Relaxed structures: Ti2WAl

In Ti2WAl, one Al atom in 8 was replaced by Ni, Zn or Ga. All runs used one cell of 32 atoms, in which the atoms and the lattice relaxed.

Ti2WAl (P4/mmm), relaxed in vdW-DF3-opt1 (Quantum ESPRESSO):
{"group": "P4/mmm", "cell": {"a": 3.232, "c": 6.05}, "sites": [["Al", "1d", 0.5, 0.5, 0.5], ["Ti", "2g", 0, 0, 0.2374], ["W", "1c", 0.5, 0.5, 0]]}

Ni substituting for Al in Ti2WAl (P4/mmm), 1 in 8, relaxed in r2SCAN (our DFT code):
{"group": "I4/mmm", "cell": {"a": 9.143, "c": 12.21}, "sites": [["Al", "2a", 0, 0, 0], ["Al", "4c", 0, 0.5, 0], ["Al", "8h", 0.2487, 0.2487, 0], ["Ni", "2b", 0, 0, 0.5], ["Ti", "16n", 0, 0.2444, 0.3706], ["Ti", "16n", 0, 0.2509, 0.1317], ["W", "4d", 0, 0.5, 0.25], ["W", "4e", 0, 0, 0.2468], ["W", "8f", 0.25, 0.25, 0.25]]}

Ni substituting for Al in Ti2WAl (P4/mmm), 1 in 8, relaxed in PBEsol (our DFT code):
{"group": "I4/mmm", "cell": {"a": 9.081, "c": 12.112}, "sites": [["Al", "2a", 0, 0, 0], ["Al", "4c", 0, 0.5, 0], ["Al", "8h", 0.2485, 0.2485, 0], ["Ni", "2b", 0, 0, 0.5], ["Ti", "16n", 0, 0.2445, 0.3709], ["Ti", "16n", 0, 0.2508, 0.1318], ["W", "4d", 0, 0.5, 0.25], ["W", "4e", 0, 0, 0.2474], ["W", "8f", 0.25, 0.25, 0.25]]}

Ni substituting for Al in Ti2WAl (P4/mmm), 1 in 8, relaxed in vdW-DF3-opt1 (Quantum ESPRESSO):
{"group": "I4/mmm", "cell": {"a": 9.096, "c": 12.098}, "sites": [["Al", "2a", 0, 0, 0], ["Al", "4c", 0, 0.5, 0], ["Al", "8h", 0.2483, 0.2483, 0], ["Ni", "2b", 0, 0, 0.5], ["Ti", "16n", 0, 0.2444, 0.3712], ["Ti", "16n", 0, 0.2508, 0.1316], ["W", "4d", 0, 0.5, 0.25], ["W", "4e", 0, 0, 0.2475], ["W", "8f", 0.25, 0.25, 0.25]]}

Ni substituting for Al in Ti2WAl (P4/mmm), 1 in 8, relaxed in HSE06 (our DFT code):
{"group": "I4/mmm", "cell": {"a": 9.128, "c": 12.217}, "sites": [["Al", "2a", 0, 0, 0], ["Al", "4c", 0, 0.5, 0], ["Al", "8h", 0.249, 0.249, 0], ["Ni", "2b", 0, 0, 0.5], ["Ti", "16n", 0, 0.2444, 0.3696], ["Ti", "16n", 0, 0.2508, 0.132], ["W", "4d", 0, 0.5, 0.25], ["W", "4e", 0, 0, 0.2462], ["W", "8f", 0.25, 0.25, 0.25]]}

Zn substituting for Al in Ti2WAl (P4/mmm), 1 in 8, relaxed in r2SCAN (our DFT code):
{"group": "I4/mmm", "cell": {"a": 9.176, "c": 12.21}, "sites": [["Al", "2a", 0, 0, 0], ["Al", "4c", 0, 0.5, 0], ["Al", "8h", 0.2493, 0.2493, 0], ["Ti", "16n", 0, 0.248, 0.369], ["Ti", "16n", 0, 0.2502, 0.1317], ["W", "4d", 0, 0.5, 0.25], ["W", "4e", 0, 0, 0.2475], ["W", "8f", 0.25, 0.25, 0.25], ["Zn", "2b", 0, 0, 0.5]]}

Zn substituting for Al in Ti2WAl (P4/mmm), 1 in 8, relaxed in PBEsol (our DFT code):
{"group": "I4/mmm", "cell": {"a": 9.112, "c": 12.12}, "sites": [["Al", "2a", 0, 0, 0], ["Al", "4c", 0, 0.5, 0], ["Al", "8h", 0.2493, 0.2493, 0], ["Ti", "16n", 0, 0.248, 0.3692], ["Ti", "16n", 0, 0.2502, 0.1317], ["W", "4d", 0, 0.5, 0.25], ["W", "4e", 0, 0, 0.2479], ["W", "8f", 0.25, 0.25, 0.25], ["Zn", "2b", 0, 0, 0.5]]}

Zn substituting for Al in Ti2WAl (P4/mmm), 1 in 8, relaxed in vdW-DF3-opt1 (Quantum ESPRESSO):
{"group": "I4/mmm", "cell": {"a": 9.127, "c": 12.104}, "sites": [["Al", "2a", 0, 0, 0], ["Al", "4c", 0, 0.5, 0], ["Al", "8h", 0.2492, 0.2492, 0], ["Ti", "16n", 0, 0.248, 0.3695], ["Ti", "16n", 0, 0.2502, 0.1315], ["W", "4d", 0, 0.5, 0.25], ["W", "4e", 0, 0, 0.248], ["W", "8f", 0.25, 0.25, 0.25], ["Zn", "2b", 0, 0, 0.5]]}

Zn substituting for Al in Ti2WAl (P4/mmm), 1 in 8, relaxed in HSE06 (our DFT code):
{"group": "I4/mmm", "cell": {"a": 9.16, "c": 12.226}, "sites": [["Al", "2a", 0, 0, 0], ["Al", "4c", 0, 0.5, 0], ["Al", "8h", 0.2499, 0.2499, 0.5], ["Ti", "16n", 0, 0.2483, 0.3679], ["Ti", "16n", 0, 0.2501, 0.1319], ["W", "4d", 0, 0.5, 0.25], ["W", "4e", 0, 0, 0.2467], ["W", "8f", 0.25, 0.25, 0.25], ["Zn", "2b", 0, 0, 0.5]]}

Ga substituting for Al in Ti2WAl (P4/mmm), 1 in 8, relaxed in r2SCAN (our DFT code):
{"group": "I4/mmm", "cell": {"a": 9.189, "c": 12.173}, "sites": [["Al", "2a", 0, 0, 0], ["Al", "4c", 0, 0.5, 0], ["Al", "8h", 0.2482, 0.2482, 0], ["Ga", "2b", 0, 0, 0.5], ["Ti", "16n", 0, 0.2491, 0.3695], ["Ti", "16n", 0, 0.25, 0.1319], ["W", "4d", 0, 0.5, 0.25], ["W", "4e", 0, 0, 0.249], ["W", "8f", 0.25, 0.25, 0.25]]}

Ga substituting for Al in Ti2WAl (P4/mmm), 1 in 8, relaxed in PBEsol (our DFT code):
{"group": "I4/mmm", "cell": {"a": 9.125, "c": 12.085}, "sites": [["Al", "2a", 0, 0, 0], ["Al", "4c", 0, 0.5, 0], ["Al", "8h", 0.2482, 0.2482, 0], ["Ga", "2b", 0, 0, 0.5], ["Ti", "16n", 0, 0.249, 0.3696], ["Ti", "16n", 0, 0.25, 0.1319], ["W", "4d", 0, 0.5, 0.25], ["W", "4e", 0, 0, 0.2493], ["W", "8f", 0.25, 0.25, 0.25]]}

Ga substituting for Al in Ti2WAl (P4/mmm), 1 in 8, relaxed in vdW-DF3-opt1 (Quantum ESPRESSO):
{"group": "I4/mmm", "cell": {"a": 9.14, "c": 12.071}, "sites": [["Al", "2a", 0, 0, 0], ["Al", "4c", 0, 0.5, 0], ["Al", "8h", 0.2481, 0.2481, 0], ["Ga", "2b", 0, 0, 0.5], ["Ti", "16n", 0, 0.249, 0.3699], ["Ti", "16n", 0, 0.25, 0.1317], ["W", "4d", 0, 0.5, 0.25], ["W", "4e", 0, 0, 0.2492], ["W", "8f", 0.25, 0.25, 0.25]]}

Ga substituting for Al in Ti2WAl (P4/mmm), 1 in 8, relaxed in HSE06 (our DFT code):
{"group": "I4/mmm", "cell": {"a": 9.172, "c": 12.18}, "sites": [["Al", "2a", 0, 0, 0], ["Al", "4c", 0, 0.5, 0], ["Al", "8h", 0.2485, 0.2485, 0], ["Ga", "2b", 0, 0, 0.5], ["Ti", "16n", 0, 0.2494, 0.3687], ["Ti", "16n", 0, 0.2499, 0.1324], ["W", "4d", 0, 0.5, 0.25], ["W", "4e", 0, 0, 0.2488], ["W", "8f", 0.25, 0.25, 0.25]]}
